Relaxed structures: BaPbLu4O8

Biaxial strain was applied to BaPbLu4O8 in the (001) plane. Positive strain is tensile. Indices refer to the conventional cell of the ordered crystal (Amm2). The atoms and the rest of the lattice relaxed, so that the only stress is the imposed one.

BaPbLu4O8 (Amm2), relaxed in r2SCAN:
{"group": "Amm2", "cell": {"a": 11.22, "b": 3.345, "c": 10.996}, "sites": [["Ba", "2a", 0, 0, 0.8861], ["Lu", "4c", 0.1819, 0, 0.6327], ["Lu", "4c", 0.3225, 0, 0.3633], ["O", "2a", 0, 0, 0.5677], ["O", "2b", 0.5, 0, 0.4493], ["O", "4c", 0.1509, 0, 0.2604], ["O", "4c", 0.2499, 0, 0.9986], ["O", "4c", 0.3539, 0, 0.7406], ["Pb", "2b", 0.5, 0, 0.1058]]}

BaPbLu4O8 (Amm2), -3% biaxial strain in the (001) plane, relaxed in r2SCAN:
{"group": "Amm2", "cell": {"a": 10.884, "b": 3.245, "c": 11.275}, "sites": [["Ba", "2a", 0, 0, 0.8863], ["Lu", "4c", 0.1823, 0, 0.6323], ["Lu", "4c", 0.3229, 0, 0.3645], ["O", "2a", 0, 0, 0.5648], ["O", "2b", 0.5, 0, 0.4504], ["O", "4c", 0.1489, 0, 0.2588], ["O", "4c", 0.2496, 0, 0.998], ["O", "4c", 0.3577, 0, 0.7414], ["Pb", "2b", 0.5, 0, 0.1085]]}

BaPbLu4O8 (Amm2), -3% biaxial strain in the (001) plane, relaxed in PBEsol:
{"group": "Amm2", "cell": {"a": 10.815, "b": 3.225, "c": 11.228}, "sites": [["Ba", "2a", 0, 0, 0.8864], ["Lu", "4c", 0.1822, 0, 0.6322], ["Lu", "4c", 0.3225, 0, 0.3649], ["O", "2a", 0, 0, 0.5634], ["O", "2b", 0.5, 0, 0.4504], ["O", "4c", 0.1479, 0, 0.2588], ["O", "4c", 0.249, 0, 0.9979], ["O", "4c", 0.358, 0, 0.7414], ["Pb", "2b", 0.5, 0, 0.1095]]}

BaPbLu4O8 (Amm2), -1.5% biaxial strain in the (001) plane, relaxed in r2SCAN:
{"group": "Amm2", "cell": {"a": 11.052, "b": 3.295, "c": 11.134}, "sites": [["Ba", "2a", 0, 0, 0.8861], ["Lu", "4c", 0.1821, 0, 0.6325], ["Lu", "4c", 0.3227, 0, 0.3639], ["O", "2a", 0, 0, 0.5662], ["O", "2b", 0.5, 0, 0.4499], ["O", "4c", 0.1499, 0, 0.2596], ["O", "4c", 0.2498, 0, 0.9983], ["O", "4c", 0.3558, 0, 0.741], ["Pb", "2b", 0.5, 0, 0.1073]]}

BaPbLu4O8 (Amm2), -1.5% biaxial strain in the (001) plane, relaxed in PBEsol:
{"group": "Amm2", "cell": {"a": 10.982, "b": 3.275, "c": 11.085}, "sites": [["Ba", "2a", 0, 0, 0.8862], ["Lu", "4c", 0.182, 0, 0.6323], ["Lu", "4c", 0.3224, 0, 0.3644], ["O", "2a", 0, 0, 0.5648], ["O", "2b", 0.5, 0, 0.4498], ["O", "4c", 0.149, 0, 0.2597], ["O", "4c", 0.2492, 0, 0.9982], ["O", "4c", 0.3562, 0, 0.7409], ["Pb", "2b", 0.5, 0, 0.1084]]}

BaPbLu4O8 (Amm2), +1.5% biaxial strain in the (001) plane, relaxed in r2SCAN:
{"group": "Amm2", "cell": {"a": 11.389, "b": 3.395, "c": 10.86}, "sites": [["Ba", "2a", 0, 0, 0.8863], ["Lu", "4c", 0.1817, 0, 0.633], ["Lu", "4c", 0.3221, 0, 0.3625], ["O", "2a", 0, 0, 0.5693], ["O", "2b", 0.5, 0, 0.4486], ["O", "4c", 0.1519, 0, 0.2612], ["O", "4c", 0.25, 0, 0.999], ["O", "4c", 0.3519, 0, 0.7402], ["Pb", "2b", 0.5, 0, 0.104]]}

BaPbLu4O8 (Amm2), +1.5% biaxial strain in the (001) plane, relaxed in PBEsol:
{"group": "Amm2", "cell": {"a": 11.317, "b": 3.375, "c": 10.803}, "sites": [["Ba", "2a", 0, 0, 0.8864], ["Lu", "4c", 0.1816, 0, 0.6328], ["Lu", "4c", 0.3219, 0, 0.363], ["O", "2a", 0, 0, 0.5679], ["O", "2b", 0.5, 0, 0.4484], ["O", "4c", 0.151, 0, 0.2613], ["O", "4c", 0.2494, 0, 0.9988], ["O", "4c", 0.3525, 0, 0.74], ["Pb", "2b", 0.5, 0, 0.1055]]}

BaPbLu4O8 (Amm2), +3% biaxial strain in the (001) plane, relaxed in r2SCAN:
{"group": "Amm2", "cell": {"a": 11.557, "b": 3.445, "c": 10.727}, "sites": [["Ba", "2a", 0, 0, 0.8868], ["Lu", "4c", 0.1816, 0, 0.6333], ["Lu", "4c", 0.3216, 0, 0.3617], ["O", "2a", 0, 0, 0.5711], ["O", "2b", 0.5, 0, 0.4477], ["O", "4c", 0.1527, 0, 0.262], ["O", "4c", 0.25, 0, 0.9994], ["O", "4c", 0.3499, 0, 0.7399], ["Pb", "2b", 0.5, 0, 0.1018]]}

BaPbLu4O8 (Amm2), +3% biaxial strain in the (001) plane, relaxed in PBEsol:
{"group": "Amm2", "cell": {"a": 11.484, "b": 3.425, "c": 10.667}, "sites": [["Ba", "2a", 0, 0, 0.8868], ["Lu", "4c", 0.1814, 0, 0.6331], ["Lu", "4c", 0.3215, 0, 0.3622], ["O", "2a", 0, 0, 0.5696], ["O", "2b", 0.5, 0, 0.4475], ["O", "4c", 0.1519, 0, 0.2622], ["O", "4c", 0.2494, 0, 0.9992], ["O", "4c", 0.3505, 0, 0.7397], ["Pb", "2b", 0.5, 0, 0.1036]]}

BaPbLu4O8 (Amm2), +3% biaxial strain in the (001) plane, other dimensions held, relaxed in r2SCAN:
{"group": "Amm2", "cell": {"a": 11.557, "b": 3.445, "c": 10.996}, "sites": [["Ba", "2a", 0, 0, 0.8883], ["Lu", "4c", 0.1814, 0, 0.634], ["Lu", "4c", 0.3204, 0, 0.361], ["O", "2a", 0, 0, 0.5693], ["O", "2b", 0.5, 0, 0.4482], ["O", "4c", 0.1522, 0, 0.2607], ["O", "4c", 0.2497, 0, 0], ["O", "4c", 0.3485, 0, 0.7424], ["Pb", "2b", 0.5, 0, 0.0979]]}

BaPbLu4O8 (Amm2), +3% biaxial strain in the (001) plane, other dimensions held, relaxed in PBEsol:
{"group": "Amm2", "cell": {"a": 11.484, "b": 3.425, "c": 10.943}, "sites": [["Ba", "2a", 0, 0, 0.8884], ["Lu", "4c", 0.1812, 0, 0.6337], ["Lu", "4c", 0.3203, 0, 0.3615], ["O", "2a", 0, 0, 0.5677], ["O", "2b", 0.5, 0, 0.4481], ["O", "4c", 0.1514, 0, 0.2608], ["O", "4c", 0.2491, 0, 0.9998], ["O", "4c", 0.3492, 0, 0.7422], ["Pb", "2b", 0.5, 0, 0.0998]]}
